Relaxed structures: SnSe

Biaxial strain was applied to a sheet of SnSe in its plane. Positive strain is tensile. Only the atoms relaxed in the strained cells.

A sheet of SnSe, +0.75% biaxial strain in its plane, relaxed in PBE (GPAW):
4
Lattice="4.3163 0 0 0 4.4202 0 0 0 16.0406" pbc="T T F"
Sn 1.079 4.011 6.648
Se 3.237 2.067 6.686
Sn 3.237 1.801 9.393
Se 1.079 4.277 9.355

A sheet of SnSe, +1.5% biaxial strain in its plane, relaxed in PBE (GPAW):
4
Lattice="4.3484 0 0 0 4.4531 0 0 0 16.0406" pbc="T T F"
Sn 1.087 4.024 6.649
Se 3.261 2.099 6.691
Se 1.087 4.325 9.35
Sn 3.261 1.798 9.392

A sheet of SnSe, +2.25% biaxial strain in its plane, relaxed in PBE (GPAW):
4
Lattice="4.3805 0 0 0 4.486 0 0 0 16.0406" pbc="T T F"
Sn 1.095 4.036 6.649
Se 3.285 2.132 6.697
Se 1.095 4.375 9.344
Sn 3.285 1.793 9.391
